Relaxed structures: ZnS

The amount of Ga in ZnS was varied, by putting it in place of one Zn atom (site 2 of 3) in cells of 24 and 12 atoms. In each cell the atoms and the lattice relaxed.

Ga substituting for Zn (site 2 of 3) in ZnS (R3m), 8.33% Ga, spin-polarized, relaxed in PBE (Quantum ESPRESSO):
{"group": "R3m", "cell": {"a": 7.731, "c": 28.507}, "sites": [["Ga", "3a", 0, 0, 0.222], ["S", "3a", 0, 0, 0.0837], ["S", "3a", 0, 0, 0.3087], ["S", "3a", 0, 0, 0.5277], ["S", "9b", 0.0003, 0.5001, 0.0833], ["S", "9b", 0.0113, 0.5056, 0.5266], ["S", "9b", 0.1667, 0.3334, 0.6388], ["Zn", "3a", 0, 0, 0.0004], ["Zn", "3a", 0, 0, 0.4441], ["Zn", "9b", 0.0016, 0.5008, 0.2226], ["Zn", "9b", 0.0028, 0.5014, 0.4437], ["Zn", "9b", 0.1679, 0.3357, 0.3339]]}

Ga substituting for Zn (site 2 of 3) in ZnS (R3m), 16.7% Ga, relaxed in PBE (Quantum ESPRESSO):
12
Lattice="-3.8676 0 0 -1.9338 3.3494 0 1.9338 1.1165 -19.3527" pbc="T T T"
S -1.934 1.116 -17.07
Zn -1.934 3.349 -16.308
S -1.934 3.349 -13.918
Ga -1.934 1.116 -12.876
S -1.934 1.116 -10.293
Zn -3.868 2.233 -9.493
S -3.868 2.233 -7.13
Zn -1.934 1.116 -6.358
S -1.934 1.116 -3.991
Zn -3.868 2.233 -3.221
S -3.868 2.233 -0.859
Zn -1.934 3.349 -0.087
